Relaxed structures: ZnSiAs2

In ZnSiAs2, one Zn atom in 8 was replaced by B, Co or Ni. All runs used one cell of 32 atoms, in which the atoms and the lattice relaxed.

B substituting for Zn in ZnSiAs2 (I-42d), 1 in 8, relaxed in r2SCAN (VASP):
{"group": "I-4", "cell": {"a": 7.895, "c": 21.516}, "sites": [["As", "8g", 0.0035, 0.2711, 0.695], ["As", "8g", 0.0039, 0.7407, 0.94], ["As", "8g", 0.007, 0.2418, 0.1871], ["As", "8g", 0.0085, 0.7518, 0.4328], ["B", "2d", 0, 0.5, 0.75], ["Si", "4e", 0, 0, 0.2503], ["Si", "4f", 0, 0.5, 0.0056], ["Si", "8g", 0.2391, 0.7443, 0.8727], ["Zn", "2a", 0, 0, 0], ["Zn", "2b", 0, 0, 0.5], ["Zn", "2c", 0, 0.5, 0.25], ["Zn", "8g", 0.2446, 0.2546, 0.8728]]}

B substituting for Zn in ZnSiAs2 (I-42d), 1 in 8, relaxed in PBEsol (VASP):
{"group": "I-4", "cell": {"a": 7.882, "c": 21.48}, "sites": [["As", "8g", 0.0023, 0.2726, 0.6952], ["As", "8g", 0.0031, 0.7413, 0.9404], ["As", "8g", 0.0056, 0.2428, 0.1869], ["As", "8g", 0.0074, 0.7536, 0.4324], ["B", "2d", 0, 0.5, 0.75], ["Si", "4e", 0, 0, 0.2505], ["Si", "4f", 0, 0.5, 0.0063], ["Si", "8g", 0.2387, 0.7439, 0.8725], ["Zn", "2a", 0, 0, 0], ["Zn", "2b", 0, 0, 0.5], ["Zn", "2c", 0, 0.5, 0.25], ["Zn", "8g", 0.2438, 0.2553, 0.8729]]}

Co substituting for Zn in ZnSiAs2 (I-42d), 1 in 8, spin-polarized, relaxed in r2SCAN (VASP):
{"group": "I-4", "cell": {"a": 7.921, "c": 21.806}, "sites": [["As", "8g", 0.006, 0.7447, 0.4369], ["As", "8g", 0.0062, 0.7432, 0.9378], ["As", "8g", 0.0065, 0.2435, 0.1873], ["As", "8g", 0.0072, 0.2486, 0.6893], ["Co", "2d", 0, 0.5, 0.75], ["Si", "4e", 0, 0, 0.2497], ["Si", "4f", 0, 0.5, 0.0007], ["Si", "8g", 0.249, 0.2508, 0.6252], ["Zn", "2a", 0, 0, 0], ["Zn", "2b", 0, 0, 0.5], ["Zn", "2c", 0, 0.5, 0.25], ["Zn", "8g", 0.2484, 0.7487, 0.6256]]}

Co substituting for Zn in ZnSiAs2 (I-42d), 1 in 8, spin-polarized, relaxed in PBEsol (VASP):
{"group": "I-4", "cell": {"a": 7.896, "c": 21.773}, "sites": [["As", "8g", 0.0047, 0.744, 0.938], ["As", "8g", 0.0048, 0.7469, 0.4364], ["As", "8g", 0.0053, 0.2545, 0.6906], ["As", "8g", 0.0057, 0.2445, 0.1872], ["Co", "2d", 0, 0.5, 0.75], ["Si", "4e", 0, 0, 0.2499], ["Si", "4f", 0, 0.5, 0.0014], ["Si", "8g", 0.2475, 0.2519, 0.6255], ["Zn", "2a", 0, 0, 0], ["Zn", "2b", 0, 0, 0.5], ["Zn", "2c", 0, 0.5, 0.25], ["Zn", "8g", 0.2479, 0.748, 0.6259]]}

Ni substituting for Zn in ZnSiAs2 (I-42d), 1 in 8, spin-polarized, relaxed in r2SCAN (VASP):
{"group": "I-4", "cell": {"a": 7.912, "c": 21.758}, "sites": [["As", "8g", 0.0052, 0.2525, 0.6915], ["As", "8g", 0.0062, 0.7428, 0.9377], ["As", "8g", 0.0063, 0.7459, 0.4364], ["As", "8g", 0.0066, 0.2438, 0.1872], ["Ni", "2d", 0, 0.5, 0.75], ["Si", "4e", 0, 0, 0.2494], ["Si", "4f", 0, 0.5, 0.0012], ["Si", "8g", 0.2467, 0.2516, 0.6261], ["Zn", "2a", 0, 0, 0], ["Zn", "2b", 0, 0, 0.5], ["Zn", "2c", 0, 0.5, 0.25], ["Zn", "8g", 0.2474, 0.7484, 0.626]]}

Ni substituting for Zn in ZnSiAs2 (I-42d), 1 in 8, spin-polarized, relaxed in PBEsol (VASP):
{"group": "I-4", "cell": {"a": 7.887, "c": 21.765}, "sites": [["As", "8g", 0.0029, 0.2563, 0.6922], ["As", "8g", 0.0049, 0.7438, 0.9377], ["As", "8g", 0.0055, 0.7474, 0.4362], ["As", "8g", 0.0057, 0.2449, 0.1872], ["Ni", "2d", 0, 0.5, 0.75], ["Si", "4e", 0, 0, 0.2496], ["Si", "4f", 0, 0.5, 0.0014], ["Si", "8g", 0.2456, 0.2523, 0.6264], ["Zn", "2a", 0, 0, 0], ["Zn", "2b", 0, 0, 0.5], ["Zn", "2c", 0, 0.5, 0.25], ["Zn", "8g", 0.2475, 0.7486, 0.626]]}
